ZrTi7Co8 (I4/mmm)

The starting structure is that of NiTi (I4/mmm), with Ni replaced by Co, and the Ti on one of its sites replaced by Zr.

VASP relaxed the atoms and the lattice in PBE, with PBE PAW potentials (Ti_pv, Co, Zr_sv), a 520 eV cutoff, Gaussian smearing of 0.1 eV and 6×6×6 k-points along the computed cell's own vectors. The spins are collinear and spin–orbit coupling is left out, so no moment has an orbital part. An atom's moment is the part within a sphere round it, so the atoms' moments needn't add up to the cell's. In a test, such moments on V to Ni lay typically 0.2 to 0.4 μB from measured ordered moments. In a test, a search of spin orders like the one below ended with antiparallel spins for three in four known antiferromagnets, and with parallel ones for seven in eight ferromagnets.

Computing times, on virtual CPUs of a shared Intel Xeon server
Method | k-points | Work | Runs | Total CPU time
PBE (VASP) | 6×6×6 | 1 cell of 16 atoms, relaxed | 4 | 9.3 h
A total includes any relaxation, mostly from another method's geometry, and further runs for band edges, spin states, other properties or references, whose cells and meshes can differ.

The PBE formation energy is against the pure elements, each relaxed by the same method, and has no fitted corrections. In a test on known compounds, such values lay typically 0.05 eV per atom from measured enthalpies, and over 0.18 in one case of ten. It doesn't show whether the crystal is stable against other compounds.

The crystal is tetragonal, I4/mmm (No. 139), with a = 6.013 Å, c = 12.069 Å. These and the sites are of the conventional cell, and the computed one has 16 atoms.

Element | Site | Position | Spin moment in PBE (μB)
Ti | 4e | 0, 0, 0.2486 | −0.06
Ti | 4d | 0, 1/2, 1/4 | −0.04
Ti | 4c | 0, 1/2, 0 | 0.03
Ti | 2a | 0, 0, 0 | −0.05
Co | 16m | 0.2434, 0.2434, 0.1283 | 0.92
Zr | 2b | 0, 0, 1/2 | −0.03

Net spin moment of the 16-atom cell: PBE gives 6.87 μB
Formation energy: PBE gives −0.369 eV/atom
Volume: PBE gives 13.64 Å³ per atom

In PBE the state given has parallel spins, and no gap or one of under 0.1 eV. Its spins started with sizes of 2.5 μB on Co. The crystal was first relaxed from a start with parallel spins, and two other patterns of signs were then tried at that geometry. The first state is the one given. The nearest other had antiparallel spins that cancel, and lay 24 meV per atom of Co above it. An order that wasn't tried may lie lower. The relaxation kept the symmetry of the atoms and their starting spins. Any distortions of under 0.02 Å were then averaged out.